Monoclinic Zr4AsSeS4 from first principles

Zr4AsSeS4 was modelled from Zr4AsSe5 (C2/m) by replacing 80% of the Se by S in an ordered pattern.

Structure relaxed by r2SCAN in our DFT code. Also run on that structure: the hybrid HSE06 (our DFT code). Relaxed separately: PBEsol (our DFT code).

Computing times, on virtual CPUs of a shared AMD EPYC server
Method | k-points | One run
r2SCAN (our DFT code) | 8×4×8 | 2.3 min on 1 CPU
r2SCAN (VASP) | 8×4×8 | not given
PBEsol (our DFT code) | 8×4×8 | 83 s on 1 CPU
TM (VASP) | 8×4×8 | not given
r2SCAN+D3(BJ)-ATM (our DFT code) | 8×4×8 | 1.8 min on 2 CPUs
HSE06 (our DFT code) | 8×4×8 | 86 s on 8 CPUs
HSE12s (our DFT code) | 8×4×8 | 99 s on 8 CPUs
One run is the wall time to compute the 10-atom cell from scratch, at fixed geometry with those k-points, plus any analysis of its bands, orbitals and charges, which differs between methods.

The formation energy's elemental references include the S8 molecule. HSE06 tends to make a metal's bands too wide and its moments too large, so a GGA is often nearer to measurement. The density of states is a broadened average over interpolated bands, and can be 20% or more from the value at the Fermi level itself.

The crystal is monoclinic (Cm). Its primitive cell in JSON:
{"lattice_angstrom": [[-3.7236, 0.0, 0.0], [0.0, -1.581, 7.3201], [1.8618, 8.0504, -0.0491]], "species": ["As", "S", "S", "S", "S", "Se", "Zr", "Zr", "Zr", "Zr"], "fractional": [[0.9997, 0.9995, 0.9994], [0.0027, 0.501, 0.0054], [0.3333, 0.1724, 0.6665], [0.6675, 0.8347, 0.3349], [0.6646, 0.3217, 0.3291], [0.3301, 0.6614, 0.6603], [0.17, 0.0875, 0.34], [0.8295, 0.9214, 0.659], [0.5004, 0.7373, 0.0007], [0.5023, 0.2631, 0.0046]]}

Property | r2SCAN | HSE06 | PBEsol
Formation energy (eV/atom) | −1.675 | n/a | −1.508
Volume per atom (Å³) | 21.91 | n/a | 21.04
Density of states within 0.4 eV of E_F (states/eV per atom) | 0.41 | 0.34 | 0.40

It has no band gap in r2SCAN, and the states at the Fermi level are mainly Zr d. It has none in HSE06 or HSE12s either. The tight-binding model GFN1-xTB has no result, as it relaxes the crystal to another structure.

At 0 K, the machine-learned potential SevenNet-0 finds no imaginary vibration in a supercell of 20 atoms. Its r2SCAN energy of mixing from Zr4AsSe5 and Zr4AsS5 in the C2/m structure is −5 meV/atom.